Relaxed structures: TaWC

Films of TaWC with (11-20) faces were cut to different thicknesses. Each has the bulk's composition, and bare surfaces. The in-plane lattice was held at the bulk's, and all atoms relaxed.

The (11-20) surface of TaWC (P3m1), 9.2 Å film, relaxed in PBEsol:
18
Lattice="4.7388 0 0 0 5.323 0 0 0 20.6834" pbc="T T F"
C 4.686 2.643 6.478
Ta 1.212 4.348 6.611
W 3.52 0.996 6.754
Ta 1.253 1.76 7.999
W 3.516 3.569 8
C 4.728 5.305 8.043
W 3.568 0.893 9.597
C 4.729 2.663 9.557
Ta 1.221 4.437 9.577
C 4.729 0.002 11.127
Ta 1.221 1.775 11.107
W 3.568 3.555 11.086
C 4.728 2.643 12.64
W 3.516 0.908 12.683
Ta 1.253 4.421 12.685
W 3.52 3.658 13.93
Ta 1.212 1.686 14.072
C 4.686 5.305 14.206
